Relaxed structures: MnB2

In MnB2, one Mn atom in 8 was replaced by Ti, Fe or Ni. All runs used one cell of 24 atoms, in which the atoms and the lattice relaxed.

Ti substituting for Mn in MnB2 (P6/mmm), 1 in 8, spin-polarized, relaxed in PBE (VASP):
{"group": "P6/mmm", "cell": {"a": 5.989, "c": 6.011}, "sites": [["B", "4h", "1/3", "2/3", 0.2524], ["B", "12o", 0.1674, 0.3348, 0.253], ["Mn", "1b", 0, 0, 0.5], ["Mn", "3f", 0, 0.5, 0], ["Mn", "3g", 0, 0.5, 0.5], ["Ti", "1a", 0, 0, 0]]}

Fe substituting for Mn in MnB2 (P6/mmm), 1 in 8, spin-polarized, relaxed in PBE (VASP):
{"group": "P6/mmm", "cell": {"a": 5.979, "c": 5.931}, "sites": [["B", "4h", "1/3", "2/3", 0.2492], ["B", "12o", 0.1664, 0.3327, 0.2502], ["Fe", "1a", 0, 0, 0], ["Mn", "1b", 0, 0, 0.5], ["Mn", "3f", 0, 0.5, 0], ["Mn", "3g", 0, 0.5, 0.5]]}

Ni substituting for Mn in MnB2 (P6/mmm), 1 in 8, spin-polarized, relaxed in PBE (VASP):
{"group": "P6mm", "cell": {"a": 6.001, "c": 5.898}, "sites": [["B", "2b", "1/3", "2/3", 0.2488], ["B", "2b", "1/3", "2/3", 0.7504], ["B", "6e", 0.1664, 0.3327, 0.7495], ["B", "6e", 0.1664, 0.3327, 0.2497], ["Mn", "1a", 0, 0, 0.4996], ["Mn", "3c", 0, 0.5, 0.4996], ["Mn", "3c", 0, 0.5, 0.9996], ["Ni", "1a", 0, 0, 0.9997]]}
